Relaxed structures: Ga3Al5N8

Biaxial strain was applied to Ga3Al5N8 in the (001) plane. Positive strain is tensile. Indices refer to the conventional cell of the ordered crystal (Cm). On the hexagonal axes of the simpler crystal in which Al and Ga aren't told apart, (001) is of the type {20-21}. The atoms and the rest of the lattice relaxed, so that the only stress is the imposed one.

Ga3Al5N8 (Cm), relaxed in PBEsol (VASP):
{"group": "Cm", "cell": {"a": 20.991, "b": 3.139, "c": 5.431, "beta": 104.99}, "sites": [["Al", "2a", 0.1257, 0, 0.4589], ["Al", "2a", 0.2499, 0.5, 0.4181], ["Al", "2a", 0.2503, 0, 0.9152], ["Al", "2a", 0.3746, 0, 0.7063], ["Al", "2a", 0.4997, 0.5, 0.6663], ["Ga", "2a", 0, 0.5, 0.1676], ["Ga", "2a", 0.1255, 0.5, 0.9579], ["Ga", "2a", 0.3736, 0.5, 0.2086], ["N", "2a", 0.029, 0.5, 0.8558], ["N", "2a", 0.0319, 0, 0.372], ["N", "2a", 0.1558, 0.5, 0.329], ["N", "2a", 0.157, 0, 0.8167], ["N", "2a", 0.2773, 0.5, 0.1113], ["N", "2a", 0.2805, 0, 0.6127], ["N", "2a", 0.4039, 0, 0.065], ["N", "2a", 0.4055, 0.5, 0.5786]]}

Ga3Al5N8 (Cm), -0.5% biaxial strain in the (001) plane, relaxed in PBEsol (VASP):
{"group": "Cm", "cell": {"a": 20.886, "b": 3.123, "c": 5.445, "beta": 104.83}, "sites": [["Al", "2a", 0.1257, 0, 0.4593], ["Al", "2a", 0.25, 0.5, 0.4181], ["Al", "2a", 0.2503, 0, 0.9152], ["Al", "2a", 0.3747, 0, 0.7066], ["Al", "2a", 0.4998, 0.5, 0.6664], ["Ga", "2a", 0.0001, 0.5, 0.1675], ["Ga", "2a", 0.1256, 0.5, 0.9586], ["Ga", "2a", 0.3736, 0.5, 0.2092], ["N", "2a", 0.0289, 0.5, 0.8564], ["N", "2a", 0.0318, 0, 0.3724], ["N", "2a", 0.1558, 0.5, 0.3281], ["N", "2a", 0.1569, 0, 0.8157], ["N", "2a", 0.2772, 0.5, 0.1118], ["N", "2a", 0.2804, 0, 0.6131], ["N", "2a", 0.4038, 0, 0.064], ["N", "2a", 0.4055, 0.5, 0.5776]]}

Ga3Al5N8 (Cm), -1% biaxial strain in the (001) plane, relaxed in PBEsol (VASP):
{"group": "Cm", "cell": {"a": 20.781, "b": 3.107, "c": 5.46, "beta": 104.68}, "sites": [["Al", "2a", 0.1258, 0, 0.4597], ["Al", "2a", 0.25, 0.5, 0.4181], ["Al", "2a", 0.2504, 0, 0.9152], ["Al", "2a", 0.3747, 0, 0.707], ["Al", "2a", 0.4999, 0.5, 0.6665], ["Ga", "2a", 0.0001, 0.5, 0.1675], ["Ga", "2a", 0.1257, 0.5, 0.9592], ["Ga", "2a", 0.3737, 0.5, 0.2098], ["N", "2a", 0.0289, 0.5, 0.8571], ["N", "2a", 0.0317, 0, 0.3728], ["N", "2a", 0.1557, 0.5, 0.3271], ["N", "2a", 0.1568, 0, 0.8146], ["N", "2a", 0.2771, 0.5, 0.1123], ["N", "2a", 0.2803, 0, 0.6135], ["N", "2a", 0.4037, 0, 0.063], ["N", "2a", 0.4054, 0.5, 0.5765]]}

Ga3Al5N8 (Cm), -1.5% biaxial strain in the (001) plane, relaxed in PBEsol (VASP):
{"group": "Cm", "cell": {"a": 20.676, "b": 3.092, "c": 5.475, "beta": 104.54}, "sites": [["Al", "2a", 0.1259, 0, 0.4602], ["Al", "2a", 0.2501, 0.5, 0.418], ["Al", "2a", 0.2505, 0, 0.9151], ["Al", "2a", 0.3748, 0, 0.7075], ["Al", "2a", 0.5, 0.5, 0.6665], ["Ga", "2a", 0.0002, 0.5, 0.1674], ["Ga", "2a", 0.1258, 0.5, 0.9599], ["Ga", "2a", 0.3738, 0.5, 0.2105], ["N", "2a", 0.0288, 0.5, 0.8577], ["N", "2a", 0.0316, 0, 0.3732], ["N", "2a", 0.1557, 0.5, 0.3262], ["N", "2a", 0.1567, 0, 0.8136], ["N", "2a", 0.277, 0.5, 0.1128], ["N", "2a", 0.2803, 0, 0.6139], ["N", "2a", 0.4036, 0, 0.062], ["N", "2a", 0.4054, 0.5, 0.5755]]}

Ga3Al5N8 (Cm), -1.5% biaxial strain in the (001) plane, other dimensions held, relaxed in PBEsol (VASP):
{"group": "Cm", "cell": {"a": 20.676, "b": 3.092, "c": 5.425, "beta": 104.77}, "sites": [["Al", "2a", 0.1258, 0, 0.4596], ["Al", "2a", 0.25, 0.5, 0.4181], ["Al", "2a", 0.2505, 0, 0.9151], ["Al", "2a", 0.3748, 0, 0.707], ["Al", "2a", 0.4999, 0.5, 0.6664], ["Ga", "2a", 0.0001, 0.5, 0.1675], ["Ga", "2a", 0.1257, 0.5, 0.9591], ["Ga", "2a", 0.3737, 0.5, 0.2098], ["N", "2a", 0.0289, 0.5, 0.857], ["N", "2a", 0.0317, 0, 0.3728], ["N", "2a", 0.1557, 0.5, 0.3272], ["N", "2a", 0.1568, 0, 0.8148], ["N", "2a", 0.2771, 0.5, 0.1122], ["N", "2a", 0.2803, 0, 0.6135], ["N", "2a", 0.4037, 0, 0.0631], ["N", "2a", 0.4054, 0.5, 0.5767]]}
